La3YAl8 (P-4m2)

La3YAl8 was modelled from YAl2 (Fd-3m) by replacing 75% of the Y by La in an ordered pattern.

PBE: plane-wave DFT (VASP), gave the structure
PET-OMAD-S: machine-learned potential, relaxed for itself

Computing times, on virtual CPUs of a shared server
Method | k-points | One run
PBE (VASP) | 5×5×4 | 3.1 min on 1 CPU
PET-OMAD-S | n/a | under 1 s on 1 CPU
One run is the wall time to compute the 12-atom cell from scratch, at fixed geometry with those k-points, plus any analysis of its bands, orbitals and charges, which differs between methods.

The density of states is a broadened average over interpolated bands, and can be 20% or more from the value at the Fermi level itself.

Method | Formation energy (eV/atom) | Volume per atom (Å³) | Bulk modulus (GPa) | Density of states within 0.4 eV of E_F (states/eV per atom)
PBE | −0.502 | 21.98 | n/a | 0.58
PET-OMAD-S | −0.462 | 21.10 | 66 | n/a

It has no band gap in PBE.

At 0 K, PET-OMAD-S finds no imaginary vibration in a supercell of 48 atoms. Its PBE energy of mixing from YAl2 and LaAl2 in the Fd-3m structure is +11 meV/atom.

{"space_group": "P-4m2 (No. 115)", "abc_angstrom": [5.715, 5.715, 8.075], "angles": [90, 90, 90], "sites": [["Al", "4j", 0.2528, 0, 0.3794], ["Al", "4k", 0.5, 0.2525, 0.1296], ["La", "2g", 0, 0.5, 0.2468], ["La", "1a", 0, 0, 0], ["Y", "1c", 0.5, 0.5, 0.5]]}